Relaxed structures: TiHfCN

One point defect at a time was put into strained TiHfCN: N-on-C antisite; Ti vacancy; Hf vacancy. The perfect cell has 32 atoms. Its lattice was held, and the atoms relaxed.

TiHfCN (P4/mmm), under -1% of biaxial strain in the (001) plane (on the ordered crystal's own axes), relaxed in PBEsol (VASP):
{"group": "P4/mmm", "cell": {"a": 3.076, "c": 4.472}, "sites": [["C", "1b", 0, 0, 0.5], ["Hf", "1a", 0, 0, 0], ["N", "1c", 0.5, 0.5, 0], ["Ti", "1d", 0.5, 0.5, 0.5]]}

A neutral N-on-C antisite in TiHfCN (P4/mmm), under -1% of biaxial strain in the (001) plane (on the ordered crystal's own axes), 32-atom cell, relaxed in PBEsol (VASP):
{"group": "I4/mmm", "cell": {"a": 8.699, "c": 8.945}, "sites": [["C", "2b", 0, 0, 0.5], ["C", "4c", 0, 0.5, 0], ["C", "8h", 0.2496, 0.2496, 0], ["Hf", "4d", 0, 0.5, 0.25], ["Hf", "4e", 0, 0, 0.2485], ["Hf", "8f", 0.25, 0.25, 0.25], ["N", "2a", 0, 0, 0], ["N", "16n", 0, 0.2494, 0.2488], ["Ti", "8i", 0, 0.2535, 0], ["Ti", "8j", 0, 0.2489, 0.5]]}

A neutral Ti vacancy in TiHfCN (P4/mmm), under -1% of biaxial strain in the (001) plane (on the ordered crystal's own axes), 32-atom cell, relaxed in PBEsol (VASP):
{"group": "I4/mmm", "cell": {"a": 8.699, "c": 8.945}, "sites": [["C", "8i", 0, 0.2592, 0], ["C", "8j", 0, 0.2506, 0.5], ["Hf", "16n", 0, 0.2476, 0.2468], ["N", "4d", 0, 0.5, 0.25], ["N", "4e", 0, 0, 0.2677], ["N", "8f", 0.25, 0.25, 0.25], ["Ti", "2b", 0, 0, 0.5], ["Ti", "4c", 0, 0.5, 0], ["Ti", "8h", 0.2487, 0.2487, 0]]}

A neutral Hf vacancy in TiHfCN (P4/mmm), under -1% of biaxial strain in the (001) plane (on the ordered crystal's own axes), 32-atom cell, relaxed in PBEsol (VASP):
{"group": "I4/mmm", "cell": {"a": 8.699, "c": 8.945}, "sites": [["C", "4d", 0, 0.5, 0.25], ["C", "4e", 0, 0, 0.2539], ["C", "8f", 0.25, 0.25, 0.25], ["Hf", "2b", 0, 0, 0.5], ["Hf", "4c", 0, 0.5, 0], ["Hf", "8h", 0.2421, 0.2421, 0], ["N", "8i", 0, 0.256, 0], ["N", "8j", 0, 0.2501, 0.5], ["Ti", "16n", 0, 0.247, 0.2485]]}
